Relaxed structures: Sr2HfTiO6

In Sr2HfTiO6, one Ti atom in 4 was replaced by Zr, Nb or In. All runs used one cell of 40 atoms, in which the atoms and the lattice relaxed.

Zr substituting for Ti in Sr2HfTiO6 (I4/m), 1 in 4, relaxed in PBEsol (Quantum ESPRESSO):
{"group": "I4/m", "cell": {"a": 7.963, "c": 16.235}, "sites": [["Hf", "4c", 0, 0.5, 0], ["Hf", "4e", 0, 0, 0.2486], ["O", "4e", 0, 0, 0.121], ["O", "4e", 0, 0, 0.3733], ["O", "8g", 0, 0.5, 0.1283], ["O", "8h", 0.0513, 0.2429, 0], ["O", "8h", 0.0609, 0.2513, 0.5], ["O", "16i", 0.0407, 0.7432, 0.2484], ["Sr", "16i", 0.2463, 0.2467, 0.1268], ["Ti", "2a", 0, 0, 0], ["Ti", "4d", 0, 0.5, 0.25], ["Zr", "2b", 0, 0, 0.5]]}

Nb substituting for Ti in Sr2HfTiO6 (I4/m), 1 in 4, spin-polarized, relaxed in PBEsol (Quantum ESPRESSO):
{"group": "I4/m", "cell": {"a": 7.947, "c": 16.179}, "sites": [["Hf", "4c", 0, 0.5, 0], ["Hf", "4e", 0, 0, 0.2496], ["Nb", "2b", 0, 0, 0.5], ["O", "4e", 0, 0, 0.1223], ["O", "4e", 0, 0, 0.3774], ["O", "8g", 0, 0.5, 0.1276], ["O", "8h", 0.0472, 0.2441, 0], ["O", "8h", 0.0513, 0.2445, 0.5], ["O", "16i", 0.0409, 0.744, 0.2501], ["Sr", "16i", 0.2453, 0.246, 0.1273], ["Ti", "2a", 0, 0, 0], ["Ti", "4d", 0, 0.5, 0.25]]}

In substituting for Ti in Sr2HfTiO6 (I4/m), 1 in 4, spin-polarized, relaxed in PBEsol (Quantum ESPRESSO):
{"group": "P-1", "cell": {"a": 8.017, "b": 8.022, "c": 9.811, "alpha": 66.02, "beta": 65.94, "gamma": 89.99}, "sites": [["Hf", "1c", 0, 0.5, 0], ["Hf", "1d", 0.5, 0, 0], ["Hf", "2i", 0.2509, 0.2494, 0.5012], ["In", "1e", 0.5, 0.5, 0], ["O", "2i", 0.0067, 0.2453, 0.4744], ["O", "2i", 0.0447, 0.7687, 0.977], ["O", "2i", 0.0902, 0.1403, 0.759], ["O", "2i", 0.1582, 0.6005, 0.7421], ["O", "2i", 0.2243, 0.4407, 0.0413], ["O", "2i", 0.2426, 0.519, 0.4759], ["O", "2i", 0.2514, 0.9762, 0.5337], ["O", "2i", 0.2564, 0.0468, 0.9729], ["O", "2i", 0.3488, 0.908, 0.2573], ["O", "2i", 0.4182, 0.3425, 0.2583], ["O", "2i", 0.4412, 0.735, 0.0404], ["O", "2i", 0.489, 0.2504, 0.5381], ["Sr", "2i", 0.1091, 0.1127, 0.2546], ["Sr", "2i", 0.1099, 0.6128, 0.255], ["Sr", "2i", 0.3791, 0.8898, 0.7506], ["Sr", "2i", 0.3865, 0.383, 0.7509], ["Ti", "1a", 0, 0, 0], ["Ti", "2i", 0.2524, 0.7514, 0.4994]]}
